Orthorhombic Ag2GeO3 from first principles

This crystal was modelled from Ag2CO3 (P21/m) by replacing C by Ge.

How was it computed?
The DFT code relaxed the cell in PBEsol, with the DFT code's soft PAW datasets, plane waves to 420 eV, Gaussian smearing of 0.1 eV. A copy was also relaxed with r2SCAN.

Computing times, on virtual CPUs of a shared Intel Xeon (Granite Rapids) server
Method | k-points | One run
PBEsol | 10×4×7 | 1.8 min on 1 CPU
r2SCAN | 10×4×7 | 2.4 min on 2 CPUs
One run is the wall time to compute the 12-atom cell from scratch, at fixed geometry with those k-points, plus any analysis of its bands, orbitals and charges, which differs between methods.

The cell's proportions changed by 23% as it relaxed. The density of states is a broadened average over interpolated bands, and can be 20% or more from the value at the Fermi level itself. The orbitals' densities at the program's own Fermi level add up to more than the PBEsol density of states. Two such values in three are over 10% too low, and some by half.

Where are the atoms?
The crystal is orthorhombic (Pmmn). Its primitive cell in POSCAR format:
Ag2GeO3
1.0
3.0438 0 0.1006
0 10.9628 0
-0.1603 0 4.8492
Ge O Ag
2 6 4
Direct
0.75 0.75 0.7535
0.25 0.25 0.2465
0.25 0.1147 0.4285
0.75 0.6147 0.5715
0.25 0.75 0.978
0.75 0.25 0.022
0.25 0.3853 0.4285
0.75 0.8853 0.5715
0.25 0.561 0.2064
0.75 0.061 0.7936
0.75 0.439 0.7936
0.25 0.939 0.2064

What is known of its stability?
At 0 K, PBEsol finds no imaginary vibration at the zone centre.

What does the calculation predict?
Property | Method and value
Formation energy (eV/atom) | PBEsol gives −0.791
Volume per atom (Å³) | PBEsol gives 13.50, r2SCAN gives 13.73
Bulk modulus (GPa) | PBEsol gives 103
Density of states within 0.4 eV of E_F (states/eV per atom) | PBEsol gives 0.12, r2SCAN gives 0.06
Shear modulus (GPa) | PBEsol gives 26
Debye temperature from elasticity (K) | PBEsol gives 276
Highest phonon at Γ (cm⁻¹) | PBEsol gives 796, r2SCAN gives 849

It has no band gap in PBEsol, and the states at the Fermi level are mainly O p and Ag d. The machine-learned potential MACE-MPA-0 has no result, as it relaxes the parent to another structure.